Relaxed structures from a DFT study of interstitial Pd in HfO2 (Pca21)

They can include metastable forms and reference structures, such as a clean host or a free molecule. Learned potentials proposed many of the starting structures, and made any amorphous part.

A periodic cell (Hf64O128Pd, charge +3, atomic moments summing to 0.9 μB), relaxed in r2SCAN:
193
Lattice="0 10.0601 10.1175 0 10.0601 -10.1175 -10.4923 10.0601 0" pbc="T T T"
O -3.824 14.895 -8.852
O -6.445 15.278 -8.852
O -1.095 10.156 -8.81
O -1.911 12.873 -8.356
O -7.104 17.904 -8.302
Hf -2.81 11.245 -7.551
Hf -5.421 13.905 -7.585
Hf -8.036 16.236 -7.576
Hf -0.257 8.775 -7.469
O -9.375 19.994 -6.366
O -1.49 10.208 -6.278
O -4.052 14.909 -6.324
O -6.677 15.28 -6.318
O -3.362 12.234 -5.781
O -5.967 12.918 -5.778
O -0.761 12.895 -5.808
O -8.637 17.302 -5.835
O -3.362 17.283 -5.809
O -5.971 17.936 -5.783
O -0.764 7.841 -5.742
O -8.673 22.335 -5.6
Hf -5.1 11.232 -5.063
Hf -7.703 13.896 -5.052
Hf -2.473 13.915 -5.054
Hf -5.086 16.253 -5.056
Hf -7.716 18.935 -5.068
Hf -2.524 8.856 -5.023
Hf -10.324 16.227 -5.037
Hf -10.434 21.296 -4.993
O -1.21 5.209 -3.792
O -3.873 9.86 -3.787
O -6.487 10.241 -3.82
O -1.257 10.219 -3.773
O -9.077 14.906 -3.795
O -3.862 14.882 -3.79
O -6.459 15.26 -3.802
O -1.238 15.264 -3.795
O -9.113 19.918 -3.831
O -3.852 19.925 -3.791
O -6.48 20.305 -3.845
O -9.1 24.946 -3.793
O -1.908 12.885 -3.291
O -9.784 17.26 -3.258
O -4.549 17.257 -3.258
O -7.168 17.945 -3.292
O -1.936 17.935 -3.251
O -7.171 22.976 -3.251
O -1.925 7.875 -3.232
O -4.542 12.219 -3.238
O -7.155 12.897 -3.244
O -9.839 22.249 -3.187
Hf -8.111 11.186 -2.671
Hf -2.776 11.209 -2.563
Hf -5.41 13.912 -2.569
Hf -0.187 3.858 -2.535
Hf -2.799 6.198 -2.519
Hf -5.436 8.863 -2.539
Hf -0.168 8.882 -2.527
Hf -0.179 13.903 -2.515
Hf -8.046 16.292 -2.547
Hf -2.813 16.259 -2.537
Hf -5.421 18.96 -2.543
Hf -8.055 21.287 -2.543
O -6.87 10.081 -1.377
O -1.412 5.213 -1.268
O -4.019 9.854 -1.255
O -1.403 10.254 -1.257
O -9.286 14.927 -1.268
O -4.055 14.875 -1.258
O -6.63 15.277 -1.295
O -1.411 15.298 -1.273
O -9.272 19.914 -1.282
O -4.056 19.918 -1.261
O -6.661 20.305 -1.299
O -9.288 24.949 -1.271
O -1.485 20.315 -1.216
O -5.952 7.815 -0.77
O -3.217 12.301 -0.794
O -8.618 12.402 -0.783
O -8.613 27.295 -0.807
O -0.701 2.853 -0.744
O -3.315 7.193 -0.723
O -0.677 7.886 -0.736
O -0.675 12.949 -0.698
O -8.555 17.243 -0.72
O -3.323 17.249 -0.727
O -5.955 17.938 -0.75
O -0.719 17.941 -0.731
O -8.554 22.281 -0.729
O -3.341 22.305 -0.741
O -5.95 22.977 -0.712
O -5.976 12.809 -0.61
Hf -2.46 3.852 -0.005
Hf -5.052 6.161 -0.001
Hf -7.659 8.647 0.039
Hf -2.386 8.847 0.012
Hf -10.421 11.238 0.03
Hf -2.401 13.978 0.008
Hf -7.733 14.16 -0.004
Hf -10.336 16.283 0.01
Hf -5.05 16.295 -0.008
Hf -2.458 18.927 0.018
Hf -7.689 18.955 -0.012
Hf -10.299 21.296 -0.004
Hf -5.066 21.295 -0.001
Hf -7.701 23.964 0
Hf -10.332 26.314 -0.026
Hf -4.676 11.272 0.092
Pd -7.308 11.398 0.228
O -8.704 10.148 1.146
O -6.096 10.079 1.072
O -6.426 20.298 1.242
O -1.212 5.208 1.26
O -3.601 9.946 1.309
O -1.101 10.241 1.292
O -9.084 14.946 1.276
O -3.829 14.904 1.27
O -6.454 15.291 1.252
O -1.191 15.305 1.27
O -9.03 19.944 1.25
O -3.782 19.952 1.273
O -9.079 25.004 1.262
O -9.698 27.467 1.688
O -4.498 7.227 1.765
O -1.876 7.855 1.79
O -9.816 12.266 1.849
O -7.214 12.926 1.798
O -1.892 12.935 1.786
O -9.772 17.274 1.797
O -4.532 17.27 1.789
O -7.157 17.95 1.804
O -1.931 17.906 1.831
O -9.759 22.316 1.796
O -4.542 22.29 1.816
O -7.163 22.985 1.812
O -4.462 12.272 1.862
Hf -0.207 3.878 2.547
Hf -2.79 6.202 2.529
Hf -0.147 8.876 2.536
Hf -5.403 13.95 2.539
Hf -0.162 13.91 2.527
Hf -2.811 16.24 2.548
Hf -5.416 18.949 2.52
Hf -8.034 21.295 2.523
Hf -5.35 8.84 2.589
Hf -2.679 11.278 2.626
Hf -8.05 16.309 2.56
Hf -8.158 11.387 2.828
O -6.706 10.211 3.705
O -1.436 5.21 3.796
O -4.042 9.897 3.808
O -1.403 10.215 3.835
O -9.292 14.892 3.8
O -4.056 14.882 3.803
O -6.653 15.276 3.782
O -1.419 15.265 3.8
O -9.284 19.932 3.777
O -4.074 19.924 3.806
O -6.665 20.304 3.776
O -9.288 24.961 3.794
O -0.725 7.867 4.339
O -6.042 12.856 4.257
O -0.745 12.875 4.287
O -3.358 17.243 4.331
O -8.596 17.252 4.336
O -5.968 17.93 4.308
O -3.342 12.243 4.386
O -8.587 22.276 4.352
Hf -7.694 18.929 5.028
Hf -10.344 21.277 5.044
Hf -2.458 8.862 5.086
Hf -5.08 11.242 5.067
Hf -2.455 13.924 5.086
Hf -7.689 13.975 5.096
Hf -10.35 16.261 5.074
Hf -5.084 16.269 5.067
O -3.841 14.906 6.325
O -6.46 15.261 6.314
O -9.109 19.889 6.279
O -1.222 10.251 6.352
O -7.152 17.912 6.815
O -9.799 22.307 6.825
O -4.556 12.228 6.855
O -1.919 12.918 6.871
O -9.801 17.254 6.864
O -4.538 17.27 6.851
Hf -0.194 8.877 7.605
Hf -2.809 11.227 7.593
Hf -5.425 13.897 7.608
Hf -8.047 16.238 7.555
O -4.035 14.892 8.849
O -6.673 15.261 8.842
O -9.416 20.06 8.818

A periodic cell (Hf32O64Pd), relaxed in r2SCAN:
97
Lattice="10.4923 0 0 5.2462 -10.0601 0 5.2462 0 -10.1175" pbc="T T T"
Hf 15.904 -8.914 -10.086
Hf 13.291 -6.204 -10.11
Hf 10.696 -3.864 -10.116
Hf 15.888 -3.837 -10.1
Hf 13.302 -1.223 -10.104
Pd 18.695 -8.484 -9.897
O 19.849 -9.973 -8.88
O 14.532 -9.882 -8.864
O 11.895 -5.242 -8.854
O 9.265 -4.826 -8.871
O 6.7 -0.2 -8.872
O 17.133 -5.219 -8.847
O 14.523 -4.858 -8.849
O 11.852 -0.335 -8.784
O 11.197 -7.919 -8.316
O 16.389 -7.93 -8.258
O 13.804 -7.202 -8.286
O 5.968 -2.875 -8.292
O 11.192 -2.921 -8.284
O 8.581 -2.185 -8.291
O 13.838 -2.235 -8.32
O 8.531 -7.108 -8.049
Hf 12.968 -8.906 -7.584
Hf 10.322 -6.231 -7.575
Hf 15.555 -6.211 -7.572
Hf 7.708 -3.867 -7.558
Hf 12.939 -3.894 -7.576
Hf 5.088 -1.219 -7.569
Hf 10.325 -1.209 -7.581
Hf 18.104 -8.902 -7.461
O 9.066 -9.913 -6.332
O 14.328 -9.906 -6.34
O 11.716 -5.252 -6.305
O 6.468 -5.241 -6.32
O 14.332 -4.866 -6.319
O 9.108 -4.833 -6.305
O 6.465 -0.225 -6.349
O 11.677 -0.199 -6.279
O 12.433 -7.926 -5.79
O 9.819 -7.216 -5.751
O 15.043 -7.219 -5.778
O 7.17 -2.886 -5.772
O 12.423 -2.883 -5.773
O 4.55 -2.202 -5.768
O 9.805 -2.206 -5.763
O 7.161 -7.91 -5.685
Hf 10.665 -8.921 -5.102
Hf 13.296 -6.234 -5.051
Hf 8.066 -1.212 -5.072
Hf 15.893 -8.894 -5.026
Hf 8.091 -6.217 -5.044
Hf 5.431 -3.889 -5.042
Hf 10.676 -3.894 -5.039
Hf 13.29 -1.206 -5.045
O 9.297 -9.897 -3.809
O 14.524 -9.91 -3.836
O 11.946 -5.255 -3.771
O 6.695 -5.242 -3.796
O 9.337 -4.898 -3.767
O 14.547 -4.865 -3.797
O 6.661 -0.239 -3.817
O 11.915 -0.212 -3.791
O 11.202 -7.921 -3.373
O 13.872 -7.255 -3.282
O 11.229 -2.877 -3.26
O 8.603 -2.214 -3.269
O 5.97 -7.924 -3.211
O 8.614 -7.224 -3.222
O 5.97 -2.888 -3.237
O 3.355 -2.173 -3.238
Hf 12.922 -8.916 -2.608
Hf 10.34 -1.187 -2.55
Hf 7.74 -8.918 -2.548
Hf 10.389 -6.287 -2.466
Hf 5.102 -6.226 -2.528
Hf 7.737 -3.892 -2.531
Hf 12.946 -3.844 -2.545
Hf 5.107 -1.192 -2.531
O 14.399 -9.959 -1.368
O 9.127 -9.879 -1.278
O 6.485 -5.227 -1.274
O 11.691 -5.113 -1.263
O 9.089 -4.864 -1.254
O 3.861 -4.793 -1.294
O 1.285 -0.242 -1.282
O 6.485 -0.166 -1.272
O 12.166 -7.599 -1.081
O 7.209 -7.916 -0.729
O 9.75 -7.223 -0.668
O 4.63 -7.127 -0.7
O 1.946 -2.865 -0.694
O 7.178 -2.876 -0.723
O 4.584 -2.168 -0.705
O 9.795 -2.198 -0.739
Hf 5.562 -8.922 -0.022
Hf 13.265 -5.99 -0.019
Hf 2.831 -1.194 -0.006

A periodic cell (Hf32O64Pd), relaxed in r2SCAN:
97
Lattice="10.4923 0 0 5.2462 -10.0601 0 5.2462 0 -10.1175" pbc="T T T"
Hf 13.266 -6.262 -10.105
O 19.71 -9.899 -8.96
O 14.496 -9.868 -8.882
O 17.145 -5.22 -8.879
O 11.929 -5.139 -8.889
O 14.534 -4.867 -8.87
O 9.274 -4.788 -8.912
O 6.637 -0.16 -8.856
O 11.848 -0.247 -8.881
O 11.36 -7.655 -8.596
O 13.841 -2.213 -8.384
O 16.397 -7.911 -8.336
O 13.837 -7.215 -8.285
O 8.519 -7.125 -8.32
O 5.951 -2.869 -8.323
O 11.184 -2.872 -8.31
O 8.544 -2.165 -8.317
Hf 10.367 -6.008 -7.669
Hf 12.968 -8.918 -7.575
Hf 18.063 -8.921 -7.639
Hf 15.576 -6.202 -7.605
Hf 7.68 -3.858 -7.6
Hf 12.98 -3.841 -7.611
Hf 5.054 -1.201 -7.572
Hf 10.298 -1.192 -7.612
Pd 10.105 -8.482 -7.132
O 3.636 -0.052 -6.458
O 11.738 -5.224 -6.36
O 9.109 -4.844 -6.369
O 14.318 -9.882 -6.348
O 6.477 -5.241 -6.349
O 14.344 -4.85 -6.35
O 11.617 -0.185 -6.347
O 6.51 -0.321 -6.249
O 7.202 -7.917 -5.798
O 12.495 -7.91 -5.752
O 15.073 -7.192 -5.786
O 7.194 -2.919 -5.766
O 12.404 -2.881 -5.81
O 4.542 -2.245 -5.797
O 9.788 -2.195 -5.789
O 9.891 -7.07 -5.428
Hf 15.902 -8.893 -5.069
Hf 8.057 -6.226 -5.056
Hf 13.321 -6.193 -5.074
Hf 5.441 -3.887 -5.074
Hf 10.668 -3.878 -5.071
Hf 8.058 -1.206 -5.063
Hf 13.266 -1.24 -5.046
Hf 10.838 -8.859 -4.825
O 9.325 -9.902 -3.849
O 14.565 -9.897 -3.822
O 6.666 -5.243 -3.801
O 11.905 -5.234 -3.821
O 14.537 -4.854 -3.816
O 9.264 -4.803 -3.798
O 11.924 -0.206 -3.822
O 6.748 -0.175 -3.729
O 5.959 -7.907 -3.275
O 13.838 -7.208 -3.276
O 5.962 -2.865 -3.267
O 11.223 -2.869 -3.29
O 8.558 -7.194 -3.2
O 3.345 -2.195 -3.236
O 8.587 -2.188 -3.242
O 11.252 -7.885 -3.091
Hf 7.708 -8.903 -2.567
Hf 10.334 -1.203 -2.562
Hf 13.021 -8.875 -2.47
Hf 5.09 -6.217 -2.547
Hf 10.287 -6.181 -2.534
Hf 7.702 -3.874 -2.541
Hf 12.947 -3.881 -2.536
Hf 5.093 -1.192 -2.532
O 9.089 -9.881 -1.302
O 14.364 -9.91 -1.31
O 6.447 -5.243 -1.272
O 11.692 -5.228 -1.287
O 3.842 -4.85 -1.294
O 9.058 -4.872 -1.268
O 1.229 -0.223 -1.288
O 6.471 -0.204 -1.264
O 7.176 -7.916 -0.809
O 4.512 -7.246 -0.786
O 7.153 -2.867 -0.754
O 9.789 -2.204 -0.762
O 12.435 -7.931 -0.656
O 9.785 -7.203 -0.707
O 1.921 -2.873 -0.731
O 4.536 -2.155 -0.726
Hf 5.439 -8.908 -0.067
Hf 10.642 -8.907 -0.038
Hf 13.283 -6.212 -0.011
Hf 10.653 -3.872 -0.007
Hf 5.435 -3.834 -0.046
Hf 2.78 -1.176 -0.015
Hf 8.047 -1.183 -0.035

A periodic cell (Hf32O64Pd, charge -2), relaxed in r2SCAN:
97
Lattice="10.4923 0 0 5.2462 -10.0601 0 5.2462 0 -10.1175" pbc="T T T"
Hf 10.666 -8.852 -10.092
Hf 15.857 -8.902 -10.109
Hf 10.655 -3.868 -10.114
Hf 13.263 -1.168 -10.108
Hf 7.949 -1.344 -9.961
O 14.48 -4.91 -8.968
O 6.64 -2.645 -9.045
O 19.73 -9.792 -8.858
O 17.116 -5.272 -8.923
O 11.866 -5.242 -8.876
O 9.247 -4.837 -8.908
O 11.872 -0.166 -8.855
O 14.515 -9.888 -8.836
O 6.655 -0.089 -8.792
O 11.181 -7.867 -8.261
O 16.414 -7.892 -8.283
O 8.551 -7.177 -8.298
O 13.828 -7.217 -8.345
O 11.182 -2.875 -8.301
O 13.678 -2.034 -8.261
O 8.669 -2.132 -8.092
Pd 15.41 -3.265 -7.781
Hf 12.993 -8.855 -7.574
Hf 18.143 -8.845 -7.595
Hf 10.289 -6.169 -7.607
Hf 15.563 -6.159 -7.578
Hf 10.352 -1.16 -7.565
Hf 12.89 -3.876 -7.549
Hf 7.571 -3.829 -7.546
Hf 5.074 -0.888 -7.459
O 11.659 -5.213 -6.359
O 9.075 -4.83 -6.361
O 14.36 -9.851 -6.296
O 9.096 -9.754 -6.297
O 6.542 -5.386 -6.277
O 14.207 -5.044 -6.323
O 6.518 -0.156 -6.255
O 11.742 -0.191 -6.297
O 12.405 -7.902 -5.767
O 15.041 -7.264 -5.758
O 12.457 -2.885 -5.75
O 7.191 -7.931 -5.738
O 9.811 -7.17 -5.742
O 9.852 -2.115 -5.705
O 7.261 -2.9 -5.641
O 4.593 -1.934 -5.527
Hf 5.432 -3.81 -5.155
Hf 8.042 -6.201 -5.065
Hf 10.623 -3.868 -5.103
Hf 10.669 -8.855 -4.994
Hf 15.933 -8.892 -5.024
Hf 13.272 -6.272 -5.028
Hf 8.088 -1.164 -5.015
Hf 13.294 -1.151 -5.023
O 11.859 -5.255 -3.863
O 14.541 -4.851 -3.859
O 14.56 -9.884 -3.757
O 9.273 -9.83 -3.751
O 6.647 -5.205 -3.8
O 9.254 -4.838 -3.838
O 6.675 -0.176 -3.759
O 11.921 -0.199 -3.731
O 11.154 -2.894 -3.338
O 3.33 -2.162 -3.266
O 5.956 -7.882 -3.224
O 11.216 -7.881 -3.229
O 8.565 -7.21 -3.229
O 13.826 -7.211 -3.207
O 5.936 -2.849 -3.201
O 8.58 -2.149 -3.2
Hf 12.964 -3.884 -2.679
Hf 5.09 -6.172 -2.56
Hf 10.283 -6.2 -2.565
Hf 7.667 -3.834 -2.554
Hf 7.701 -8.903 -2.462
Hf 12.953 -8.906 -2.481
Hf 5.028 -1.178 -2.504
Hf 10.369 -1.216 -2.489
O 11.764 -5.27 -1.356
O 6.464 -5.218 -1.279
O 3.84 -4.827 -1.323
O 9.086 -4.85 -1.349
O 6.427 -0.196 -1.25
O 9.059 -9.885 -1.236
O 14.314 -9.883 -1.246
O 1.164 -0.164 -1.203
O 12.374 -2.774 -1.138
O 9.785 -7.203 -0.752
O 7.157 -7.877 -0.695
O 12.408 -7.915 -0.682
O 4.548 -7.182 -0.721
O 7.148 -2.859 -0.71
O 9.751 -2.197 -0.715
O 4.488 -2.184 -0.646
Hf 10.802 -3.863 -0.169
Hf 8.045 -6.175 -0.029
Hf 13.293 -6.196 -0.029

A periodic cell (Hf32O64Pd, charge -2), relaxed in r2SCAN:
97
Lattice="10.4923 0 0 5.2462 -10.0601 0 5.2462 0 -10.1175" pbc="T T T"
Hf 18.522 -6.199 -10.104
Hf 10.593 -3.791 -10.102
Hf 8.043 -1.143 -10.081
Hf 10.794 -8.865 -10.007
Pd 13.456 -8.425 -9.881
O 9.567 -0.153 -9.01
O 19.834 -9.876 -8.874
O 17.114 -5.243 -8.856
O 14.478 -4.806 -8.88
O 12.044 -0.156 -8.867
O 11.826 -5.23 -8.838
O 9.242 -4.827 -8.843
O 6.602 -0.405 -8.721
O 16.388 -7.922 -8.293
O 8.514 -7.151 -8.258
O 5.908 -2.942 -8.268
O 11.225 -2.881 -8.304
O 8.582 -2.253 -8.293
O 13.827 -2.179 -8.285
O 11.035 -7.949 -8.089
O 13.72 -6.972 -7.883
Hf 18.238 -8.883 -7.594
Hf 10.28 -6.167 -7.553
Hf 15.54 -6.203 -7.563
Hf 7.667 -3.879 -7.58
Hf 12.961 -3.882 -7.574
Hf 5.076 -1.201 -7.565
Hf 10.369 -1.249 -7.551
Hf 12.819 -8.819 -7.48
O 14.309 -9.891 -6.413
O 11.733 -0.218 -6.355
O 9.081 -9.88 -6.345
O 6.457 -5.235 -6.29
O 11.712 -5.211 -6.311
O 9.074 -4.835 -6.311
O 14.364 -4.774 -6.286
O 6.422 -0.167 -6.254
O 7.19 -7.906 -5.82
O 9.794 -7.171 -5.755
O 7.166 -2.855 -5.775
O 12.403 -2.854 -5.794
O 15.081 -7.175 -5.72
O 4.556 -2.178 -5.736
O 9.786 -2.183 -5.734
O 12.41 -7.88 -5.607
Hf 15.91 -8.91 -5.147
Hf 8.03 -1.163 -5.073
Hf 13.306 -1.186 -5.07
Hf 10.643 -8.853 -5.013
Hf 8.036 -6.216 -5.049
Hf 13.364 -6.19 -5.023
Hf 5.425 -3.878 -5.014
Hf 10.683 -3.868 -5.024
O 9.283 -9.902 -3.85
O 14.531 -9.876 -3.86
O 11.944 -5.222 -3.784
O 14.582 -4.862 -3.757
O 9.304 -4.846 -3.797
O 6.668 -0.19 -3.785
O 11.9 -0.225 -3.819
O 6.721 -5.229 -3.748
O 16.419 -7.932 -3.472
O 8.661 -7.266 -3.347
O 5.982 -2.843 -3.263
O 3.338 -2.197 -3.28
O 11.207 -7.912 -3.179
O 13.873 -7.203 -3.173
O 11.212 -2.871 -3.231
O 8.587 -2.144 -3.25
Hf 7.65 -8.86 -2.576
Hf 5.08 -1.159 -2.562
Hf 10.342 -1.151 -2.551
Hf 12.985 -8.899 -2.548
Hf 10.325 -6.211 -2.522
Hf 12.991 -3.873 -2.505
Hf 7.696 -3.805 -2.52
Hf 5.21 -6.343 -2.395
O 9.151 -9.901 -1.39
O 6.836 -7.325 -1.417
O 14.358 -9.878 -1.319
O 11.704 -5.218 -1.267
O 9.082 -4.815 -1.305
O 1.221 -0.159 -1.28
O 6.514 -0.23 -1.28
O 6.392 -4.993 -1.25
O 3.816 -4.883 -1.243
O 4.502 -2.206 -0.814
O 12.465 -7.908 -0.717
O 9.846 -7.158 -0.709
O 1.923 -2.863 -0.702
O 7.185 -2.811 -0.679
O 9.823 -2.17 -0.734
O 4.537 -7.199 -0.554
Hf 10.788 -8.932 -0.006
Hf 7.92 -6.026 -0.022
Hf 10.675 -3.854 -0.002
Hf 8.103 -1.149 -0.014

A periodic cell (Hf32O64Pd, charge -4), relaxed in r2SCAN:
97
Lattice="10.4923 0 0 5.2462 -10.0601 0 5.2462 0 -10.1175" pbc="T T T"
Hf 15.849 -8.879 -10.099
Hf 13.28 -6.227 -10.086
Hf 10.887 -3.803 -10.055
Hf 13.236 -1.166 -10.072
Hf 16.4 -3.678 -9.967
Hf 7.996 -1.332 -10.001
O 9.35 -4.86 -8.965
O 14.5 -9.89 -8.836
O 19.717 -9.809 -8.848
O 11.846 -5.397 -8.811
O 17.19 -5.334 -8.841
O 14.646 -5.032 -8.843
O 6.596 -0.265 -8.826
O 11.856 -0.223 -8.836
O 11.21 -7.964 -8.311
O 16.476 -7.952 -8.303
O 13.861 -7.314 -8.286
O 8.6 -7.224 -8.325
O 11.183 -2.885 -8.203
O 8.581 -2.055 -8.105
O 13.755 -1.993 -8.062
O 5.82 -2.967 -7.964
Hf 13.003 -3.875 -7.685
Hf 7.735 -3.833 -7.676
Hf 12.936 -8.952 -7.576
Hf 18.21 -8.909 -7.584
Hf 15.634 -6.263 -7.589
Hf 10.331 -6.232 -7.638
Hf 5.043 -1.145 -7.544
Hf 10.339 -1.147 -7.537
O 6.544 -5.27 -6.373
O 11.777 -5.261 -6.379
O 9.151 -4.87 -6.438
O 14.377 -4.873 -6.391
O 14.36 -9.866 -6.281
O 9.116 -9.845 -6.29
O 6.482 -0.225 -6.276
O 11.742 -0.198 -6.288
O 7.187 -7.903 -5.803
O 12.439 -7.925 -5.793
O 9.839 -7.237 -5.816
O 15.081 -7.23 -5.759
O 12.487 -2.91 -5.77
O 9.852 -2.166 -5.759
O 7.274 -2.913 -5.72
O 4.584 -2.141 -5.738
Hf 5.456 -3.878 -5.2
Hf 10.701 -3.896 -5.171
Hf 8.098 -6.215 -5.107
Hf 13.317 -6.226 -5.126
Hf 10.684 -8.92 -4.999
Hf 15.954 -8.911 -5.001
Hf 8.104 -1.214 -5.004
Hf 13.356 -1.22 -5.037
O 6.649 -5.297 -3.861
O 11.917 -5.286 -3.856
O 9.337 -4.891 -3.941
O 14.547 -4.875 -3.912
O 14.658 -9.956 -3.756
O 9.378 -9.949 -3.758
O 6.775 -0.197 -3.762
O 12.004 -0.218 -3.756
O 5.891 -2.893 -3.473
O 8.632 -7.32 -3.39
O 11.17 -2.898 -3.425
O 11.222 -7.9 -3.266
O 13.836 -7.255 -3.324
O 3.381 -2.231 -3.285
O 5.983 -7.906 -3.248
O 8.646 -2.219 -3.206
Hf 12.922 -3.89 -2.668
Hf 5.052 -6.203 -2.593
Hf 10.31 -6.215 -2.569
Hf 7.56 -3.826 -2.616
Hf 7.757 -8.921 -2.493
Hf 12.958 -8.892 -2.496
Hf 5.117 -1.334 -2.365
Hf 10.451 -1.274 -2.442
O 8.753 -5.288 -1.646
O 3.663 -4.95 -1.434
O 11.605 -10.051 -1.273
O 14.274 -9.916 -1.269
O 6.26 -5.147 -1.326
O 11.617 -5.131 -1.286
O 6.628 -2.344 -1.277
O 1.165 -0.064 -1.27
O 9.03 -9.977 -1.233
O 12.234 -2.569 -1.219
O 9.79 -7.265 -0.759
O 4.531 -7.241 -0.774
O 7.148 -7.863 -0.737
O 12.404 -7.825 -0.731
O 4.359 -2.32 -0.606
O 9.98 -1.961 -0.445
Pd 8.524 -3.6 -0.239
Hf 5.386 -8.893 -0.009
Hf 13.309 -6.179 -0.037

A periodic cell (Hf32O64Pd, charge +4), relaxed in HSE06:
97
Lattice="10.4923 0 0 5.2462 -10.0601 0 5.2462 0 -10.1175" pbc="T T T"
Hf 10.667 -8.876 -10.078
Hf 10.675 -3.813 -10.115
Hf 8.036 -1.396 -10.113
Hf 13.457 -1.231 -10.055
Hf 16.535 -8.839 -9.944
Pd 13.869 -8.694 -9.911
O 15.064 -9.988 -9.019
O 12.525 -9.811 -9.016
O 15.069 -0.153 -8.9
O 17.764 -9.951 -8.811
O 11.884 -5.172 -8.819
O 17.16 -5.198 -8.834
O 14.516 -4.872 -8.841
O 9.288 -4.797 -8.831
O 13.792 -7.306 -8.502
O 6.065 -2.77 -8.456
O 8.637 -7.242 -8.444
O 11.253 -2.77 -8.366
O 13.877 -2.27 -8.265
O 8.595 -2.176 -8.314
O 11.216 -7.848 -8.244
O 16.565 -7.798 -8.172
Hf 10.272 -6.203 -7.586
Hf 15.585 -6.16 -7.57
Hf 7.697 -3.868 -7.575
Hf 12.902 -3.85 -7.526
Hf 10.317 -1.252 -7.474
Hf 5.074 -1.383 -7.396
Hf 18.319 -8.665 -7.266
Hf 12.886 -8.659 -7.205
O 14.244 -9.956 -6.362
O 6.396 -0.11 -6.374
O 9.025 -10.001 -6.272
O 6.418 -5.232 -6.295
O 11.648 -5.242 -6.294
O 9.032 -4.88 -6.286
O 14.312 -4.873 -6.31
O 11.634 -0.124 -6.338
O 9.499 -7.398 -5.964
O 14.708 -7.383 -6.037
O 6.995 -2.795 -5.89
O 12.291 -2.857 -5.806
O 9.679 -2.24 -5.79
O 4.414 -2.269 -5.667
O 12.165 -7.791 -5.585
O 17.47 -7.825 -5.604
Hf 15.776 -8.905 -5.076
Hf 7.961 -1.217 -5.056
Hf 10.518 -8.934 -4.997
Hf 7.996 -6.171 -4.971
Hf 13.242 -6.146 -4.999
Hf 5.381 -3.899 -4.993
Hf 10.596 -3.89 -5.019
Hf 13.188 -1.241 -5.007
O 9.169 -9.903 -3.751
O 14.433 -9.892 -3.82
O 11.828 -5.259 -3.767
O 6.615 -5.206 -3.754
O 9.249 -4.889 -3.763
O 14.463 -4.853 -3.787
O 6.561 -0.233 -3.826
O 11.778 -0.221 -3.835
O 8.58 -7.243 -3.253
O 13.844 -7.23 -3.322
O 11.184 -2.861 -3.281
O 8.55 -2.188 -3.303
O 11.134 -7.965 -3.203
O 5.88 -7.911 -3.236
O 5.943 -2.858 -3.229
O 3.294 -2.173 -3.203
Hf 7.588 -8.934 -2.665
Hf 12.949 -8.928 -2.59
Hf 12.907 -3.874 -2.553
Hf 10.335 -6.262 -2.521
Hf 5.05 -6.213 -2.503
Hf 7.699 -3.82 -2.503
Hf 5.078 -1.186 -2.509
Hf 10.291 -1.17 -2.527
O 8.879 -9.918 -1.279
O 6.464 -5.19 -1.252
O 9.116 -4.885 -1.275
O 3.854 -4.804 -1.278
O 1.151 -0.153 -1.265
O 14.327 -9.853 -1.245
O 11.688 -5.264 -1.249
O 6.51 -0.216 -1.239
O 12.572 -7.759 -0.886
O 7.24 -7.768 -0.777
O 12.383 -2.94 -0.773
O 9.796 -2.255 -0.815
O 4.631 -7.148 -0.705
O 7.205 -2.882 -0.688
O 4.528 -2.175 -0.748
O 9.855 -7.359 -0.584
Hf 13.351 -6.112 -0.012
Hf 7.973 -5.959 -0.003
Hf 10.669 -3.892 -0.016
